Crystal record: Mn6Cu5Zn2 (I-42m)

The starting structure is that of Cu5Zn8 (I-43m), with the Zn on one of its sites replaced by Mn.

VASP relaxed the atoms and the lattice in PBE, with PBE PAW potentials (Mn_pv, Cu, Zn), a 520 eV cutoff, Gaussian smearing of 0.1 eV and 4×4×4 k-points along the computed cell's own vectors. The spins are collinear and spin–orbit coupling is left out, so no moment has an orbital part. An atom's moment is the part within a sphere round it, so the atoms' moments needn't add up to the cell's. In a test, such moments on V to Ni lay typically 0.2 to 0.4 μB from measured ordered moments. In a test, a search of spin orders like the one below ended with antiparallel spins for three in four known antiferromagnets, and with parallel ones for seven in eight ferromagnets.

Computing times, on virtual CPUs of a shared Intel Xeon server
Method | k-points | Work | Runs | Total CPU time
PBE (VASP) | 4×4×4 | 1 cell of 26 atoms, relaxed | 17 | 22 h
A total includes any relaxation, mostly from another method's geometry, and further runs for band edges, spin states, other properties or references, whose cells and meshes can differ.

A machine-learned potential finds that the relaxed structure, once disturbed, distorts and gains about 42 meV per atom or more. The PBE formation energy is against the pure elements, each relaxed by the same method, and has no fitted corrections. In a test on known compounds, such values lay typically 0.05 eV per atom from measured enthalpies, and over 0.18 in one case of ten.

The crystal is tetragonal (I-42m). Its 26-atom cell in JSON:
{"lattice_angstrom": [[-4.3703, 4.3703, 4.4398], [4.3703, -4.3703, 4.4398], [4.3703, 4.3703, -4.4398]], "species": ["Mn", "Mn", "Mn", "Mn", "Mn", "Mn", "Mn", "Mn", "Mn", "Mn", "Mn", "Mn", "Cu", "Cu", "Cu", "Cu", "Cu", "Cu", "Cu", "Cu", "Cu", "Cu", "Zn", "Zn", "Zn", "Zn"], "fractional": [[0.3212, 0.6488, 0.3259], [0.3229, 0.9953, 0.6741], [0.6788, 0.0047, 0.3276], [0.3645, 0.6424, 0.0], [0.6355, 0.6355, 0.2778], [0.3512, 0.6771, 0.6724], [0.0047, 0.6788, 0.3276], [0.9953, 0.3229, 0.6741], [0.6424, 0.3645, 0.0], [0.3576, 0.3576, 0.7222], [0.6488, 0.3212, 0.3259], [0.6771, 0.3512, 0.6724], [0.6659, 0.6659, 0.6391], [0.0268, 0.0268, 0.3609], [0.3341, 0.9732, 0.0], [0.9732, 0.3341, 0.0], [0.0, 0.6507, 0.6507], [0.6507, 0.0, 0.6507], [0.3493, 0.0, 0.3493], [0.0, 0.3493, 0.3493], [0.2876, 0.2876, 0.0], [0.7124, 0.7124, 0.0], [0.3113, 0.3113, 0.3464], [0.6887, 0.0351, 0.0], [0.9649, 0.9649, 0.6536], [0.0351, 0.6887, 0.0]]}

Spin moments in μB, in the same order of atoms:
PBE: 3.00 3.00 −3.00 2.46 −2.46 −3.00 −3.00 3.00 2.46 −2.46 3.00 −3.00 −0.04 −0.04 0.04 0.04 0.00 0.00 0.00 0.00 −0.02 0.01 0.01 −0.01 0.01 −0.01

Property | Method and value
Net spin moment of the 26-atom cell | PBE gives 0.00 μB
Formation energy | PBE gives 0.166 eV/atom
Volume | PBE gives 13.05 Å³ per atom

In PBE the state given has antiparallel spins that cancel, and no gap or one of under 0.1 eV. Its spins started with sizes of 4 μB on Mn. The crystal was first relaxed from a start with parallel spins, and two other patterns of signs were then tried at that geometry. The lower lay 134 meV per atom of Mn below the first state, so it was relaxed in its turn and is the one given. The first had parallel spins, with a net moment of 35.12 μB for this cell. An order that wasn't tried may lie lower. The relaxation kept the symmetry of the atoms and their starting spins. Any distortions of under 0.02 Å were then averaged out. The crystal started in the space group I-43m and ended in I-42m. That change may belong to this one state at 0 K, and need not be seen in a sample.

As the formation energy is positive, the crystal is unstable against its elements in this method.